Relaxed structures: MgSnO3

Films of MgSnO3 with (11-20) faces were cut to different thicknesses. Each has the bulk's composition, and bare surfaces. The in-plane lattice was held at the bulk's, and all atoms relaxed.

The (11-20) surface of MgSnO3 (R-3), 5.3 Å film, relaxed in PBE:
20
Lattice="7.7805 0 0 -0.4807 5.6486 0 0 0 17.7938" pbc="T T F"
O 0.913 3.057 6.726
O 4.05 4.559 6.671
O 6.975 0.279 6.806
Mg 6.953 4.03 7.21
Sn 2.26 4.325 7.495
Sn 5.186 0.649 7.595
Mg 0.643 1.335 7.804
O 3.131 0.817 7.979
O 5.944 2.559 8.156
O 0.481 5.016 8.503
O 2.688 3.457 9.291
O 5.486 0.266 9.638
O 0.519 2.007 9.815
Mg 3.006 1.489 9.99
Sn 6.244 2.175 10.198
Sn 0.909 4.148 10.299
Mg 3.997 4.443 10.584
O 4.455 2.545 10.988
O 6.9 3.914 11.122
O 2.257 5.416 11.068

The (11-20) surface of MgSnO3 (R-3), 8.0 Å film, relaxed in PBE:
30
Lattice="7.7805 0 0 -0.4807 5.6486 0 0 0 20.4582" pbc="T T F"
O 1.507 2.913 6.544
O 6.927 0.617 6.807
O 4.246 4.665 6.807
Sn 5.083 0.925 7.521
Mg 0.858 1.351 7.53
Sn 2.396 4.295 7.547
Mg 6.336 4.41 7.686
O 3.065 0.8 8.044
O 0.438 4.837 8.398
O 5.648 2.666 8.49
O 5.3 5.597 9.283
O 0.609 1.989 9.501
O 2.805 3.646 9.476
Mg 2.696 1.588 10.027
Sn 6.473 1.652 10.218
Sn 0.827 3.997 10.241
Mg 4.604 4.061 10.431
O 4.495 2.003 10.982
O 6.691 3.66 10.957
O 2 0.052 11.176
O 1.652 2.983 11.968
O 6.862 0.811 12.06
O 4.235 4.848 12.414
Mg 0.964 1.239 12.772
Sn 4.904 1.354 12.912
Mg 6.441 4.297 12.928
Sn 2.216 4.724 12.937
O 3.054 0.984 13.651
O 0.373 5.031 13.651
O 5.793 2.736 13.915

The (11-20) surface of MgSnO3 (R-3), 10.7 Å film, relaxed in PBE:
40
Lattice="7.7805 0 0 -0.4807 5.6486 0 0 0 23.1227" pbc="T T F"
O 1.575 2.895 6.51
O 6.916 0.691 6.821
O 4.275 4.695 6.82
Mg 0.888 1.362 7.522
Sn 2.415 4.295 7.528
Sn 5.071 0.965 7.553
Mg 6.325 4.451 7.669
O 3.063 0.786 8.078
O 0.44 4.816 8.366
O 5.612 2.716 8.55
O 5.337 5.617 9.276
O 2.802 3.618 9.445
O 0.604 1.969 9.473
Mg 2.639 1.576 10.155
Sn 6.502 1.653 10.235
Sn 0.833 3.98 10.214
Mg 4.632 3.993 10.288
O 4.515 1.958 11.025
O 6.708 3.664 10.96
O 1.487 5.616 11.261
O 1.682 2.857 11.862
O 6.916 0.866 12.098
O 4.242 4.809 12.162
Mg 6.317 4.479 12.835
Sn 4.929 1.172 12.888
Sn 2.336 4.492 12.909
Mg 1.011 1.248 12.968
O 3.046 0.855 13.65
O 0.367 4.855 13.678
O 5.613 2.856 13.847
O 5.818 0.108 14.572
O 2.729 3.657 14.757
O 0.587 2.039 15.045
Mg 4.625 4.022 15.453
Mg 2.762 1.462 15.601
Sn 6.359 1.859 15.57
Sn 0.754 4.178 15.594
O 4.515 2.133 16.302
O 6.675 3.778 16.303
O 1.594 5.578 16.612
